Relaxed structures: Hf3Rh2CuGaAl2

Films of Hf3Rh2CuGaAl2 with (010) faces were cut to different thicknesses. Each has the bulk's composition, and bare surfaces. Indices refer to the conventional cell of the ordered crystal (Amm2). On the hexagonal axes of the simpler crystal in which Al and Ga aren't told apart, (010) is of the type {10-10}. The in-plane lattice was held at the bulk's, and all atoms relaxed.

Hf3Rh2CuGaAl2 (Amm2), relaxed in PBEsol:
{"group": "Amm2", "cell": {"a": 3.296, "b": 12.367, "c": 7.171}, "sites": [["Al", "4d", 0, 0.1295, 0.272], ["Cu", "2b", 0.5, 0, 0.4044], ["Ga", "2a", 0, 0, 0.6659], ["Hf", "2b", 0.5, 0, 0.0028], ["Hf", "4e", 0.5, 0.1971, 0.6029], ["Rh", "4d", 0, 0.1687, 0.9063]]}

The (010) surface of Hf3Rh2CuGaAl2 (Amm2), 6.2 Å film, relaxed in r2SCAN:
9
Lattice="3.3123 0 0 0 7.2068 0 0 0 17.8686" pbc="T T F"
Hf 0 0.858 6.639
Rh 1.656 2.894 6.977
Al 1.656 5.545 7.128
Ga 1.656 1.128 8.934
Hf 0 3.635 8.934
Cu 0 6.445 8.934
Al 1.656 5.545 10.741
Rh 1.656 2.894 10.891
Hf 0 0.858 11.229

The (010) surface of Hf3Rh2CuGaAl2 (Amm2), 6.2 Å film, relaxed in PBEsol:
9
Lattice="3.2948 0 0 0 7.1724 0 0 0 17.8686" pbc="T T F"
Hf 0 0.864 6.65
Rh 1.647 2.886 6.984
Al 1.647 5.511 7.119
Ga 1.647 1.121 8.934
Hf 0 3.608 8.934
Cu 0 6.408 8.934
Al 1.647 5.511 10.749
Rh 1.647 2.886 10.885
Hf 0 0.864 11.218

The (010) surface of Hf3Rh2CuGaAl2 (Amm2), 12.4 Å film, relaxed in r2SCAN:
18
Lattice="3.3123 0 0 0 7.2068 0 0 0 24.0478" pbc="T T F"
Hf 0 0.865 6.646
Rh 1.656 2.895 6.934
Al 1.656 5.555 7.119
Hf 0 3.628 8.873
Cu 0 6.48 8.893
Ga 1.656 1.163 8.967
Al 1.656 5.558 10.525
Rh 1.656 2.922 10.989
Hf 0 0.736 11.381
Hf 0 4.339 12.666
Rh 1.656 6.525 13.059
Al 1.656 1.955 13.523
Ga 1.656 4.766 15.081
Hf 0 0.025 15.175
Cu 0 2.877 15.155
Al 1.656 1.952 16.929
Rh 1.656 6.498 17.114
Hf 0 4.469 17.401

The (010) surface of Hf3Rh2CuGaAl2 (Amm2), 12.4 Å film, relaxed in PBEsol:
18
Lattice="3.2948 0 0 0 7.1724 0 0 0 24.0478" pbc="T T F"
Hf 0 0.871 6.669
Rh 1.647 2.887 6.961
Al 1.647 5.519 7.123
Hf 0 3.61 8.891
Cu 0 6.446 8.902
Ga 1.647 1.164 8.979
Al 1.647 5.527 10.538
Rh 1.647 2.906 10.997
Hf 0 0.728 11.376
Hf 0 4.314 12.672
Rh 1.647 6.493 13.051
Al 1.647 1.941 13.509
Cu 0 2.86 15.146
Ga 1.647 4.75 15.069
Hf 0 0.024 15.156
Al 1.647 1.933 16.925
Rh 1.647 6.473 17.087
Hf 0 4.458 17.378

The (010) surface of Hf3Rh2CuGaAl2 (Amm2), 18.5 Å film, relaxed in r2SCAN:
27
Lattice="3.3123 0 0 0 7.2068 0 0 0 30.2269" pbc="T T F"
Hf 0 0.869 6.626
Rh 1.656 2.896 6.917
Al 1.656 5.553 7.103
Ga 1.656 1.168 8.95
Hf 0 3.627 8.853
Cu 0 6.485 8.871
Al 1.656 5.552 10.498
Rh 1.656 2.922 10.986
Hf 0 0.728 11.355
Hf 0 4.35 12.649
Rh 1.656 6.534 13.026
Al 1.656 1.968 13.506
Hf 0 0.015 15.113
Cu 0 2.907 15.113
Ga 1.656 4.782 15.113
Al 1.656 1.968 16.721
Rh 1.656 6.534 17.201
Hf 0 4.35 17.578
Hf 0 0.728 18.872
Rh 1.656 2.922 19.241
Al 1.656 5.552 19.728
Ga 1.656 1.168 21.277
Hf 0 3.627 21.374
Cu 0 6.485 21.356
Al 1.656 5.553 23.124
Rh 1.656 2.896 23.31
Hf 0 0.869 23.601

The (010) surface of Hf3Rh2CuGaAl2 (Amm2), 18.5 Å film, relaxed in PBEsol:
27
Lattice="3.2948 0 0 0 7.1724 0 0 0 30.2269" pbc="T T F"
Hf 0 0.874 6.663
Rh 1.647 2.889 6.957
Al 1.647 5.519 7.121
Hf 0 3.609 8.885
Cu 0 6.45 8.895
Ga 1.647 1.169 8.976
Al 1.647 5.521 10.526
Rh 1.647 2.906 11.008
Hf 0 0.719 11.363
Hf 0 4.327 12.667
Rh 1.647 6.503 13.034
Al 1.647 1.954 13.505
Hf 0 0.017 15.113
Cu 0 2.895 15.113
Ga 1.647 4.77 15.113
Al 1.647 1.954 16.722
Rh 1.647 6.503 17.192
Hf 0 4.327 17.559
Hf 0 0.719 18.864
Rh 1.647 2.906 19.219
Al 1.647 5.521 19.701
Ga 1.647 1.169 21.251
Hf 0 3.609 21.342
Cu 0 6.45 21.332
Al 1.647 5.519 23.106
Rh 1.647 2.889 23.27
Hf 0 0.874 23.564
